Y3ScB8 (P6/mmm)

This crystal was derived from YB2 (P6/mmm) by replacing 25% of the Y by Sc in an ordered pattern.

We optimised the atoms and lattice with plane-wave PBEsol in VASP, keeping the symmetry.

Computing times, on virtual CPUs of a shared server
Method | k-points | One run
PBEsol (VASP) | 8×6×6 | 1.7 min on 1 CPU
One run is the wall time to compute the 12-atom cell from scratch, at fixed geometry with those k-points, plus any analysis of its bands, orbitals and charges, which differs between methods.

The thermal expansion is from quasi-harmonic theory to first order, for the perfect crystal. Against 85 measured crystals, PBEsol's mean coefficient was typically 8% off in insulators and 12% in metals, mostly too low, and one time in ten a quarter off or more. The phonons were computed in supercells, with k-meshes of their own and a smearing of 0.3 eV. The heat capacity is that of harmonic phonons and any free electrons at the static lattice, with the work of expansion. Against 97 measured crystals, PBEsol's heat capacity was typically 1.5% off, and one time in ten 5% or more.

Formation energy (eV/atom): PBEsol gives −0.675
Volume per atom (Å³): PBEsol gives 11.36
Mean linear thermal expansion coefficient at 300 K (10⁻⁶/K): PBEsol gives 5.97
Heat capacity at constant pressure at 300 K (J/(K·mol of atoms)): PBEsol gives 17.8

It has no band gap in PBEsol, and the states at the Fermi level are mainly Y d and B p.

At 0 K, PBEsol finds no imaginary vibration at the zone centre. Its PBEsol energy of mixing from YB2 and ScB2 in the P6/mmm structure is +19 meV/atom.

The crystal is hexagonal (P6/mmm). Its primitive cell in JSON:
{"lattice_angstrom": [[0.0, 0.0, 3.7473], [6.4804, 0.0, 0.0], [3.2402, 5.6122, 0.0]], "species": ["B", "B", "B", "B", "B", "B", "B", "B", "Sc", "Y", "Y", "Y"], "fractional": [[0.5, 0.8371, 0.3258], [0.5, 0.8371, 0.8371], [0.5, 0.3333, 0.3333], [0.5, 0.3258, 0.8371], [0.5, 0.1629, 0.1629], [0.5, 0.1629, 0.6742], [0.5, 0.6742, 0.1629], [0.5, 0.6667, 0.6667], [0.0, 0.0, 0.0], [0.0, 0.0, 0.5], [0.0, 0.5, 0.0], [0.0, 0.5, 0.5]]}